Computed properties of FePdP (P4/nmm)

The starting structure is a calculated one from the Open Quantum Materials Database.

Method
Our DFT code relaxed the cell in r2SCAN, with our DFT code's soft PAW datasets, plane waves to 500 eV, Gaussian smearing of 0.1 eV. That geometry also served for the hybrid HSE06 (our DFT code) and PBEsol+SOC (VASP). A copy was also relaxed with PBEsol (our DFT code).

Computing times, on virtual CPUs of a shared AMD EPYC server
Method | k-points | One run
r2SCAN (our DFT code) | 10×10×6 | 38 s on 1 CPU
r2SCAN (VASP) | 10×10×6 | not given
PBEsol (our DFT code) | 10×10×6 | 23 s on 1 CPU
PBEsol+SOC (VASP) | 10×10×6 | not given
MGGAC (VASP) | 10×10×6 | not given
r2SCAN+rVV10 (our DFT code) | 10×10×6 | 20 s on 1 CPU
HSE06 (our DFT code) | 10×10×6 | 35 s on 6 CPUs
PBEsol+DMFT (w2dynamics) | 10×10×6 | not given
One run is the wall time to compute the 6-atom cell from scratch, at fixed geometry with those k-points, plus any analysis of its bands, orbitals and charges, which differs between methods. DMFT's k-points and times are for primitive cells, which can have fewer atoms, and one run covers its bands and all the iterations of its loop.

The properties listed below are for a state with no moment on Fe. The formation energy's elemental references include orthorhombic P. HSE06 tends to make a metal's bands too wide and its moments too large, so a GGA is often nearer to measurement. The density of states is a broadened average over interpolated bands, and can be 20% or more from the value at the Fermi level itself.

Structure
{"space_group": "P4/nmm (No. 129, origin choice 1)", "abc_angstrom": [3.646, 3.646, 5.711], "angles": [90, 90, 90], "sites": [["P", "2c", 0, 0.5, 0.2082], ["Fe", "2a", 0, 0, 0], ["Pd", "2c", 0.5, 0, 0.3902]]}

Properties
Formation energy (eV/atom): r2SCAN gives −0.367, PBEsol gives −0.605
Volume per atom (Å³): r2SCAN gives 12.65, PBEsol gives 12.34
Bulk modulus (GPa): PBEsol gives 208
Density of states at E_F (states/eV per atom): r2SCAN gives 0.83, HSE06 gives 0.48, PBEsol gives 0.98, PBEsol+SOC gives 0.92
Shear modulus (GPa): PBEsol gives 61
Debye temperature from elasticity (K): PBEsol gives 386
Highest phonon at Γ (cm⁻¹): PBEsol gives 443

It has no band gap in r2SCAN, and the states at the Fermi level are mainly Fe d. It has none in HSE06 either. Dynamical mean-field theory (PBEsol+DMFT in w2dynamics; U = 6.6 eV and J = 0.82 eV on Fe d; U = 5.1 eV and J = 0.7 eV on Pd d; a static U of 2 eV on P p) describes the paramagnet at 600 K. Such results depend on U and J, and some true Mott insulators stay metals. The paramagnet is a Fermi liquid. It has a mass enhancement of 1.5 and no large unscreened d moment.

Stability
At 0 K, PBEsol finds no imaginary vibration at the zone centre.